Relaxed structures: CsLaS2

In CsLaS2, a fraction x of the S atoms was replaced by Te. Every composition used one cell of 12 atoms with 6 of these sites, and the atoms and the lattice relaxed.

CsLaS2 (R-3m), relaxed in HSE06 (VASP):
{"group": "R-3m", "cell": {"a": 4.33, "c": 24.155}, "sites": [["Cs", "3a", 0, 0, 0], ["La", "3b", 0, 0, 0.5], ["S", "6c", 0, 0, 0.2291]]}

Cs3La3TeS5 (Cm), relaxed in HSE06 (VASP):
{"group": "Cm", "cell": {"a": 7.625, "b": 13.201, "c": 8.611, "beta": 107.26}, "sites": [["Cs", "2a", 0.1905, 0.5, 0.9939], ["Cs", "4b", 0.1506, 0.1805, 0.9968], ["La", "2a", 0.1579, 0, 0.511], ["La", "4b", 0.1762, 0.3267, 0.5071], ["S", "2a", 0.3905, 0.5, 0.6851], ["S", "4b", 0.3984, 0.1633, 0.6855], ["S", "4b", 0.4422, 0.3333, 0.326], ["Te", "2a", 0.4261, 0, 0.2794]]}

Cs3La3TeS5 (Cm), relaxed in PBEsol (VASP):
{"group": "Cm", "cell": {"a": 7.539, "b": 13.054, "c": 8.473, "beta": 107.36}, "sites": [["Cs", "2a", 0.1933, 0.5, 0.995], ["Cs", "4b", 0.1496, 0.1817, 0.9972], ["La", "2a", 0.1585, 0, 0.5111], ["La", "4b", 0.176, 0.327, 0.5076], ["S", "2a", 0.3903, 0.5, 0.6858], ["S", "4b", 0.3991, 0.1628, 0.6863], ["S", "4b", 0.4415, 0.3332, 0.324], ["Te", "2a", 0.4255, 0, 0.2778]]}

Cs3La3TeS5 (Cm), relaxed in r2SCAN (VASP):
{"group": "Cm", "cell": {"a": 7.632, "b": 13.216, "c": 8.631, "beta": 107.24}, "sites": [["Cs", "2a", 0.194, 0.5, 0.9947], ["Cs", "4b", 0.1494, 0.1818, 0.9967], ["La", "2a", 0.1583, 0, 0.5108], ["La", "4b", 0.1759, 0.3269, 0.5072], ["S", "2a", 0.3912, 0.5, 0.6853], ["S", "4b", 0.3981, 0.1631, 0.6857], ["S", "4b", 0.4419, 0.3332, 0.3256], ["Te", "2a", 0.426, 0, 0.2787]]}

CsLaTeS (P1), relaxed in PBEsol (VASP):
12
Lattice="-6.7584 3.8931 0.0039 6.7425 3.8656 0.0597 -2.282 -1.3568 -8.4249" pbc="T T T"
Cs -4.55 2.857 -8.396
Cs -0.073 2.338 -8.291
Cs -2.282 6.24 -8.309
Te 2.178 3.911 -5.988
S 0.042 -0.008 -5.662
S -2.274 3.816 -5.652
La -2.167 1.217 -4.287
La -4.436 5.086 -4.247
La -0.211 5.246 -4.236
S 4.42 2.564 -2.819
Te -4.494 2.475 -2.452
Te 0.008 2.567 -2.436

CsLaTeS (P1), relaxed in r2SCAN (VASP):
12
Lattice="-6.8483 3.946 0.0086 6.834 3.9213 0.0583 -2.3085 -1.3785 -8.5893" pbc="T T T"
Cs -4.603 2.904 -8.556
Cs -2.293 6.324 -8.461
Cs -0.081 2.369 -8.448
Te 2.216 3.961 -6.105
S 0.035 -0.013 -5.767
S -2.302 3.873 -5.753
La -2.195 1.23 -4.364
La -4.49 5.156 -4.325
La -0.211 5.317 -4.317
S 4.488 2.594 -2.89
Te -4.553 2.515 -2.508
Te 0.006 2.596 -2.496

Cs3La3Te5S (Cm), relaxed in HSE06 (VASP):
{"group": "Cm", "cell": {"a": 8.118, "b": 14.056, "c": 9.223, "beta": 107.17}, "sites": [["Cs", "2a", 0.1547, 0.5, 0.9986], ["Cs", "4b", 0.1744, 0.16, 0.0027], ["La", "2a", 0.1801, 0, 0.4927], ["La", "4b", 0.1556, 0.3412, 0.4916], ["S", "2a", 0.446, 0, 0.3413], ["Te", "2a", 0.4051, 0.5, 0.6958], ["Te", "4b", 0.3958, 0.1715, 0.6962], ["Te", "4b", 0.4313, 0.3338, 0.2953]]}

Cs3La3Te5S (Cm), relaxed in PBEsol (VASP):
{"group": "Cm", "cell": {"a": 8.009, "b": 13.869, "c": 9.072, "beta": 107.23}, "sites": [["Cs", "2a", 0.1522, 0.5, 0.9993], ["Cs", "4b", 0.1763, 0.1587, 0.004], ["La", "2a", 0.1795, 0, 0.4926], ["La", "4b", 0.1555, 0.341, 0.4908], ["S", "2a", 0.4446, 0, 0.3382], ["Te", "2a", 0.4057, 0.5, 0.6972], ["Te", "4b", 0.3962, 0.1723, 0.6977], ["Te", "4b", 0.4309, 0.334, 0.2938]]}

Cs3La3Te5S (Cm), relaxed in r2SCAN (VASP):
{"group": "Cm", "cell": {"a": 8.134, "b": 14.086, "c": 9.237, "beta": 107.17}, "sites": [["Cs", "2a", 0.151, 0.5, 0.0003], ["Cs", "4b", 0.1769, 0.158, 0.0042], ["La", "2a", 0.1796, 0, 0.4926], ["La", "4b", 0.1557, 0.341, 0.4913], ["S", "2a", 0.4451, 0, 0.3391], ["Te", "2a", 0.404, 0.5, 0.6957], ["Te", "4b", 0.3962, 0.1717, 0.696], ["Te", "4b", 0.4313, 0.3339, 0.2946]]}

CsLaTe2 (C2/m), relaxed in HSE06 (VASP):
{"group": "C2/m", "cell": {"a": 8.239, "b": 4.755, "c": 9.314, "beta": 107.15}, "sites": [["Cs", "2a", 0, 0, 0], ["La", "2d", 0, 0.5, 0.5], ["Te", "4i", 0.2321, 0, 0.6963]]}

CsLaTe2 (started in C2/m), relaxed in PBEsol (VASP):
{"group": "R-3m", "cell": {"a": 4.689, "c": 26.297}, "sites": [["Cs", "3a", 0, 0, 0], ["La", "3b", 0, 0, 0.5], ["Te", "6c", 0, 0, 0.2326]]}

CsLaTe2 (started in C2/m), relaxed in r2SCAN (VASP):
{"group": "R-3m", "cell": {"a": 4.768, "c": 26.773}, "sites": [["Cs", "3a", 0, 0, 0], ["La", "3b", 0, 0, 0.5], ["Te", "6c", 0, 0, 0.2321]]}
